Crystal record: MnFePt2 (I-4m2)

This crystal was modelled from MnFeNi2 (I-4m2; itself made from Ni3Fe by substitution) by replacing Ni by Pt.

The geometry is from PBE (VASP, 500 eV cutoff) under symmetry constraints. Single-point runs followed with r2SCAN (VASP). Values from the machine-learned potential PET-OMat-S follow a separate relaxation.

Computing times, on virtual CPUs of a shared server
Method | k-points | Work | Runs | Total CPU time
PBE (VASP) | 13×13×13 | 5 cells of 4 atoms, relaxed | 36 | 3.7 h
r2SCAN (VASP) | 13×13×13 | 2 cells of 4 atoms, fixed geometry | 15 | 2.1 h
PET-OMat-S | n/a | 5 cells of 4 atoms, relaxed, some with phonons and elastic constants | 105 | 0.7 min
This crystal was computed as one of a series. A total includes any relaxation, mostly from another method's geometry, and further runs for band edges, spin states, other properties or references, whose cells and meshes can differ.

The density of states is a broadened average over interpolated bands, and can be 20% or more from the value at the Fermi level itself. The formation energy's elemental references include antiferromagnetic fcc Mn. The Fermi velocity is from interpolated bands, which at times puts it 10 to 20% too low. Bulk MnFePt2 was computed with parallel spins. At its relaxed geometry under PBE, the lower of two antiparallel starts ends about 120 meV per magnetic atom lower, so the moment, gap and stability given are not the ground state's.

The crystal is tetragonal (I-4m2). Its primitive cell in fractional coordinates:
a, b, c = 4.831, 4.831, 4.831 Å; α, β, γ = 133.71°, 133.71°, 67.54°
Mn 0.25 0.75 0.5
Fe 0 0 0
Pt 0.5 0.5 0
Pt 0.75 0.25 0.5

Property | Method and value
Formation energy (eV/atom) | PBE gives −0.220, PET-OMat-S gives −0.239
Spin moment per atom (μB) | PBE gives 1.83, r2SCAN gives 1.97
Volume per atom (Å³) | PBE gives 14.48, PET-OMat-S gives 13.07
Bulk modulus (GPa) | PET-OMat-S gives 298
Density of states at E_F (states/eV per atom) | PBE gives 0.79, r2SCAN gives 0.44
Mean Fermi velocity (10⁵ m/s) | PBE gives 3.1, r2SCAN gives 4.8

It has no band gap in PBE, and the states at the Fermi level are mainly Fe d, Pt d and Mn d.

At 0 K, PET-OMat-S finds no imaginary vibration in a supercell of 32 atoms.